Relaxed structures: HfWO4

Films of HfWO4 were cut with (010) or (100) faces. Each has the bulk's composition, and bare surfaces. Indices refer to the conventional cell of the ordered crystal (Pmn21). On the tetragonal axes of the simpler crystal in which W and Hf aren't told apart, (010) is of the type {100} and (100) is of the type {001}. The in-plane lattice was held at the bulk's, and all atoms relaxed.

The (010) surface of HfWO4 (Pmn21), 9.8 Å film, relaxed in PBE:
12
Lattice="4.9104 0 0 0 3.0349 0 0 0 22.3041" pbc="T T F"
O 4.275 0 6.408
Hf 4.779 1.517 7.527
O 1.112 0 8.424
O 3.391 1.517 8.973
W 2.363 0 9.958
O 1.266 1.517 10.908
O 3.721 0 11.396
W 4.818 1.517 12.346
O 0.936 0 13.332
O 3.567 1.517 13.88
Hf 2.324 0 14.778
O 1.82 1.517 15.896
